Relaxed structures: NiSi

Biaxial strain was applied to NiSi in the (001) plane. Positive strain is tensile. The atoms and the rest of the lattice relaxed, so that the only stress is the imposed one.

NiSi (Pmmn), +1.2% biaxial strain in the (001) plane, relaxed in PBE (VASP):
{"group": "Pmmn", "origin": 2, "cell": {"a": 3.067, "b": 3.318, "c": 4.683}, "sites": [["Ni", "2a", 0.25, 0.25, 0.3427], ["Si", "2a", 0.25, 0.25, 0.8429]]}

NiSi (Pmmn), +2.4% biaxial strain in the (001) plane, relaxed in PBE (VASP):
{"group": "Pmmn", "origin": 2, "cell": {"a": 3.104, "b": 3.357, "c": 4.657}, "sites": [["Ni", "2a", 0.25, 0.25, 0.3431], ["Si", "2a", 0.25, 0.25, 0.8428]]}

NiSi (Pmmn), +3.6% biaxial strain in the (001) plane, relaxed in PBE (VASP):
{"group": "Pmmn", "origin": 2, "cell": {"a": 3.14, "b": 3.397, "c": 4.633}, "sites": [["Ni", "2a", 0.25, 0.25, 0.3435], ["Si", "2a", 0.25, 0.25, 0.8429]]}

NiSi (Pmmn), +3.6% biaxial strain in the (001) plane, other dimensions held, relaxed in PBE (VASP):
{"group": "Pmmn", "origin": 2, "cell": {"a": 3.14, "b": 3.397, "c": 4.712}, "sites": [["Ni", "2a", 0.25, 0.25, 0.3413], ["Si", "2a", 0.25, 0.25, 0.8416]]}
